Relaxed structures: Cr2SeTe

One point defect at a time was put into Cr2SeTe: Te-on-Se antisite; Te vacancy; Se-on-Te antisite. The perfect cell has 32 atoms. Its lattice was held, and the atoms relaxed.

Cr2SeTe (P-3m1), spin-polarized, relaxed in PBE (Quantum ESPRESSO):
{"group": "P-3m1", "cell": {"a": 3.954, "c": 12.611}, "sites": [["Cr", "1a", 0, 0, 0], ["Cr", "1b", 0, 0, 0.5], ["Cr", "2c", 0, 0, 0.2371], ["Se", "2d", "1/3", "2/3", 0.8813], ["Te", "2d", "1/3", "2/3", 0.3689]]}

A neutral Te-on-Se antisite in Cr2SeTe (P-3m1), 32-atom cell, spin-polarized, relaxed in PBE (Quantum ESPRESSO):
{"group": "P3m1", "cell": {"a": 7.909, "c": 12.611}, "sites": [["Cr", "1c", "2/3", "1/3", 0.2363], ["Cr", "1c", "2/3", "1/3", 0.4992], ["Cr", "1c", "2/3", "1/3", 0.7626], ["Cr", "1c", "2/3", "1/3", 0.9996], ["Cr", "3d", 0.1644, 0.3288, 0.5011], ["Cr", "3d", 0.1659, 0.3319, 0.7619], ["Cr", "3d", 0.1729, 0.3457, 0.9977], ["Cr", "3d", 0.1738, 0.3475, 0.2401], ["Se", "1b", "1/3", "2/3", 0.8767], ["Se", "3d", 0.0029, 0.5014, 0.1187], ["Se", "3d", 0.335, 0.1675, 0.8806], ["Te", "1a", 0, 0, 0.119], ["Te", "1a", 0, 0, 0.6321], ["Te", "1b", "1/3", "2/3", 0.377], ["Te", "3d", 0.3339, 0.1669, 0.3682], ["Te", "3d", 0.5005, 0.0009, 0.6308]]}

A neutral Te vacancy in Cr2SeTe (P-3m1), 32-atom cell, spin-polarized, relaxed in PBE (Quantum ESPRESSO):
{"group": "P3m1", "cell": {"a": 7.909, "c": 12.611}, "sites": [["Cr", "1b", "1/3", "2/3", 0.2345], ["Cr", "1b", "1/3", "2/3", 0.4999], ["Cr", "1b", "1/3", "2/3", 0.7593], ["Cr", "1b", "1/3", "2/3", 0.9985], ["Cr", "3d", 0.3265, 0.1633, 0.7644], ["Cr", "3d", 0.3348, 0.1674, 0.236], ["Cr", "3d", 0.3356, 0.1678, 0.9999], ["Cr", "3d", 0.3491, 0.1746, 0.5026], ["Se", "1a", 0, 0, 0.8837], ["Se", "1c", "2/3", "1/3", 0.1116], ["Se", "3d", 0.0041, 0.5021, 0.8806], ["Se", "3d", 0.164, 0.3281, 0.1225], ["Te", "1c", "2/3", "1/3", 0.6438], ["Te", "3d", 0.0009, 0.5005, 0.3674], ["Te", "3d", 0.1645, 0.3289, 0.6265]]}

A neutral Se-on-Te antisite in Cr2SeTe (P-3m1), 32-atom cell, spin-polarized, relaxed in PBE (Quantum ESPRESSO):
{"group": "P3m1", "cell": {"a": 7.909, "c": 12.611}, "sites": [["Cr", "1b", "1/3", "2/3", 0.0001], ["Cr", "1b", "1/3", "2/3", 0.2367], ["Cr", "1b", "1/3", "2/3", 0.5013], ["Cr", "1b", "1/3", "2/3", 0.7633], ["Cr", "3d", 0.3188, 0.1594, 0.4954], ["Cr", "3d", 0.32, 0.16, 0.2408], ["Cr", "3d", 0.3354, 0.1677, 0.0014], ["Cr", "3d", 0.3384, 0.1692, 0.762], ["Se", "1a", 0, 0, 0.3687], ["Se", "1a", 0, 0, 0.8818], ["Se", "1c", "2/3", "1/3", 0.1222], ["Se", "3d", 0.1659, 0.3318, 0.1194], ["Se", "3d", 0.5008, 0.0015, 0.8815], ["Te", "1c", "2/3", "1/3", 0.6231], ["Te", "3d", 0.0021, 0.501, 0.3687], ["Te", "3d", 0.166, 0.332, 0.6318]]}
